Relaxed structures: ZrWMo2N4

Biaxial strain was applied to ZrWMo2N4 in the (11-20) plane. Positive strain is tensile. The atoms and the rest of the lattice relaxed, so that the only stress is the imposed one.

ZrWMo2N4 (P-3m1), -0.5% biaxial strain in the (11-20) plane, relaxed in PBE (Quantum ESPRESSO):
{"group": "C2/m", "cell": {"a": 5.007, "b": 2.916, "c": 11.548, "beta": 90.0}, "sites": [["Mo", "4i", 0.0001, 0, 0.2461], ["N", "4i", 0.1654, 0.5, 0.8796], ["N", "4i", 0.1658, 0.5, 0.3637], ["W", "2a", 0, 0, 0], ["Zr", "2c", 0, 0, 0.5]]}

ZrWMo2N4 (P-3m1), -1% biaxial strain in the (11-20) plane, relaxed in PBE (Quantum ESPRESSO):
{"group": "C2/m", "cell": {"a": 4.982, "b": 2.928, "c": 11.49, "beta": 90.0}, "sites": [["Mo", "4i", 0.0001, 0, 0.2461], ["N", "4i", 0.1642, 0.5, 0.8795], ["N", "4i", 0.1647, 0.5, 0.3639], ["W", "2a", 0, 0, 0], ["Zr", "2c", 0, 0, 0.5]]}

ZrWMo2N4 (P-3m1), -1.5% biaxial strain in the (11-20) plane, relaxed in PBE (Quantum ESPRESSO):
{"group": "C2/m", "cell": {"a": 4.957, "b": 2.939, "c": 11.432, "beta": 90.0}, "sites": [["Mo", "4i", 0.0001, 0, 0.2461], ["N", "4i", 0.1629, 0.5, 0.8794], ["N", "4i", 0.1636, 0.5, 0.3641], ["W", "2a", 0, 0, 0], ["Zr", "2c", 0, 0, 0.5]]}

ZrWMo2N4 (P-3m1), -1.5% biaxial strain in the (11-20) plane, other dimensions held, relaxed in PBE (Quantum ESPRESSO):
{"group": "C2/m", "cell": {"a": 4.957, "b": 2.906, "c": 11.432, "beta": 90.0}, "sites": [["Mo", "4i", 0.0002, 0, 0.2462], ["N", "4i", 0.1644, 0.5, 0.8791], ["N", "4i", 0.1649, 0.5, 0.3642], ["W", "2a", 0, 0, 0], ["Zr", "2c", 0, 0, 0.5]]}
